Sc4W3S (Cmmm)

This crystal was derived from Sc4Sb3S (Cmmm) by replacing Sb by P, then replacing P by W.

Method
The geometry is from r2SCAN (our DFT code, 500 eV cutoff) under symmetry constraints. Values from the hybrid HSE06 (our DFT code), PBEsol (our DFT code) and the hybrid HISS (our DFT code) follow a separate relaxation.

Computing times, on virtual CPUs of a shared AMD EPYC server
Method | k-points | One run
r2SCAN (our DFT code) | 7×7×11 | 92 s on 1 CPU
r2SCAN (VASP) | 7×7×11 | not given
PBEsol (our DFT code) | 7×7×11 | 58 s on 1 CPU
r2SCAN+D3(BJ) (our DFT code) | 7×7×11 | 68 s on 1 CPU
HSE06 (our DFT code) | 6×6×9 | 82 s on 8 CPUs
HISS (our DFT code) | 6×6×9 | 99 s on 8 CPUs
One run is the wall time to compute the 8-atom cell from scratch, at fixed geometry with those k-points, plus any analysis of its bands, orbitals and charges, which differs between methods.

The cell's proportions changed by 63% as it relaxed. A machine-learned potential finds that this structure, once disturbed, distorts and gains at least 399 meV per atom. The formation energy's elemental references include the S8 molecule. HSE06 tends to make a metal's bands too wide and its moments too large, so a GGA is often nearer to measurement. HISS tends to make a metal's bands too wide and its moments too large, so a GGA is often nearer to measurement. HISS is a doubly range-separated hybrid on PBE, with exact exchange only at middle range. The density of states is a broadened average over interpolated bands, and can be 20% or more from the value at the Fermi level itself.

Structure
Orthorhombic, Cmmm (No. 65), with a = 9.634 Å, b = 10.751 Å, c = 2.949 Å
S 2d (0, 0, 1/2)
Sc 4g (0.218, 0, 0), 4j (0, 0.2321, 1/2)
W 2c (0, 1/2, 1/2), 4e (1/4, 1/4, 0)

Properties
Method | Formation energy (eV/atom) | Volume per atom (Å³) | Density of states at E_F (states/eV per atom) | Highest phonon at Γ (cm⁻¹)
r2SCAN | 0.324 | 19.09 | 0.68 | n/a
HSE06 | 0.385 | 19.08 | 0.45 | n/a
PBEsol | 0.329 | 18.46 | 0.84 | 377
HISS | n/a | 19.12 | 0.38 | n/a

It has no band gap in r2SCAN, and the states at the Fermi level are mainly W d and Sc d. It has none in HSE06 or HISS either. The machine-learned potential SevenNet-l3i5 has no result, as it relaxes the crystal to another structure.

Stability
At 0 K, PBEsol finds it unstable against strain. In r2SCAN it is unstable against its elements.